Computed properties of Au2SnCuIn2 (C2)

This crystal was built from Au2AgCuIn2 (C2; itself made from AgIn2 by substitution) by replacing Ag by Sn.

PBEsol: plane-wave DFT (our DFT code), gave the structure
MACE-MPA-0: machine-learned potential, relaxed for itself

Computing times, on virtual CPUs of a shared AMD EPYC server
Method | k-points | One run
PBEsol (our DFT code) | 8×8×9 | 2.6 min on 1 CPU
r2SCAN-L (VASP) | 8×8×9 | not given
HSE06 (our DFT code) | 7×7×7 | 6.8 min on 6 CPUs
MACE-MPA-0 | n/a | under 1 s on 1 CPU
One run is the wall time to compute the 6-atom cell from scratch, at fixed geometry with those k-points, plus any analysis of its bands, orbitals and charges, which differs between methods.

A machine-learned potential finds that this structure, once disturbed, distorts and gains at least 29 meV per atom. The plasma energy is the unscreened one, from the bands' slopes on the Fermi surface, which was sampled on a fine grid of its own, and not on the k-mesh. It is not the plasmon's energy, which is shifted by transitions between bands. Among metals that have been measured, Drude fits to optical data mostly come within 10% of such values for simple and noble metals. They are up to about 40% lower for transition metals and their compounds, and lower still for strongly correlated ones. The mean over directions is a root mean square. Spin-orbit coupling can matter with Au: in tests on metals with 5d elements, it lowered the plasma energy by 5% typically and 17% at most. The product ρλ of resistivity and mean free path follows from the Fermi surface alone, which was sampled on a fine grid of its own, and not on the k-mesh. It assumes one mean free path λ for all electrons, and gives neither ρ nor λ by itself. The smaller it is, the less resistivity a thin film's or wire's surfaces add. As a guide to real films it is rough: among metals that have been measured, fits to resistivity against thickness match it for some, and are larger for most, at times tenfold. The mean over directions is a harmonic one. Spin-orbit coupling can matter with Au: in tests on W and Pt, it raised ρλ by 10 to 25%.

data_Au2SnCuIn2
_symmetry_space_group_name_H-M 'C2'
_symmetry_Int_Tables_number 5
_cell_length_a 9.659
_cell_length_b 5.248
_cell_length_c 5.191
_cell_angle_alpha 90
_cell_angle_beta 114.99
_cell_angle_gamma 90
loop_
_atom_site_label
_atom_site_fract_x
_atom_site_fract_y
_atom_site_fract_z
Cu1 0 0.1068 0.5
Sn1 0 0.0208 0
In1 0.3768 0.0529 0.1726
Au1 0.2187 0.3833 0.3936

At 0 K, PBEsol finds it unstable against strain.

Property | PBEsol | MACE-MPA-0
Formation energy (eV/atom) | −0.044 | −0.051
Volume per atom (Å³) | 19.87 | 20.97
Drude plasma energy (mean over directions), in eV | 6.45 | n/a
Resistivity times mean free path, ρλ (mean over directions), in 10⁻¹⁶ Ω m² | 11.4 | n/a

It has no band gap in PBEsol. It has none in HSE06 either. r2SCAN in our DFT code has no result, as it relaxes the crystal to another structure.